Ta2TiNi3Al18 (C2)

This crystal was modelled from TiNiAl6 (C2/m; itself made from TiAl3 by substitution) by rearranging the Ti and Ni atoms into a pattern of space group C2, then replacing 66.7% of the Ti by Ta in an ordered pattern.

We optimised the atoms and lattice with plane-wave r2SCAN in our DFT code, keeping the symmetry. For comparison we relaxed it with the hybrid HSE06 (our DFT code) and the machine-learned potential SevenNet-l3i5.

Computing times, on virtual CPUs of a shared AMD EPYC server
Method | k-points | One run
r2SCAN (our DFT code) | 5×5×5 | 2.4 min on 2 CPUs
r2SCAN (GPAW) | 5×5×5 | not given
TM (VASP) | 5×5×5 | not given
r2SCAN+rVV10 (our DFT code) | 5×5×5 | 3.9 min on 6 CPUs
HSE06 (our DFT code) | 5×5×5 | 2.1 min on 8 CPUs
SevenNet-l3i5 | n/a | 1 s on 1 CPU
One run is the wall time to compute the 24-atom cell from scratch, at fixed geometry with those k-points, plus any analysis of its bands, orbitals and charges, which differs between methods.

The properties listed below are for a state with no moment on Ni. HSE06 tends to make a metal's bands too wide and its moments too large, so a GGA is often nearer to measurement. The density of states is a broadened average over interpolated bands, and can be 20% or more from the value at the Fermi level itself.

Monoclinic, C2 (No. 5), with a = 8.858 Å, b = 11.769 Å, c = 7.566 Å, β = 115.2°
Al 4c (0.497, 0.0022, 0.248), 4c (0.000, 0.1689, 0.752), 4c (0.000, 0.8280, 0.268), 4c (0.244, 0.4992, 0.622), 4c (0.247, 0.1689, 0.619), 4c (0.230, 0.3367, 0.364), 4c (0.244, 0.5034, 0.123), 4c (0.246, 0.1671, 0.128), 4c (0.264, 0.8346, 0.129)
Ta 2b (0, 0.9979, 1/2), 2a (0, 0.6805, 0)
Ni 2b (0, 0.6416, 1/2), 2b (0, 0.3411, 1/2), 2a (0, 0.3303, 0)
Ti 2a (0, 0.9907, 0)

Property | r2SCAN | HSE06 | SevenNet-l3i5
Formation energy (eV/atom) | −0.280 | −0.298 | −0.300
Volume per atom (Å³) | 14.87 | 15.01 | 15.26
Density of states within 0.4 eV of E_F (states/eV per atom) | 0.34 | 0.26 | n/a

It has no band gap in r2SCAN. It has none in HSE06 either.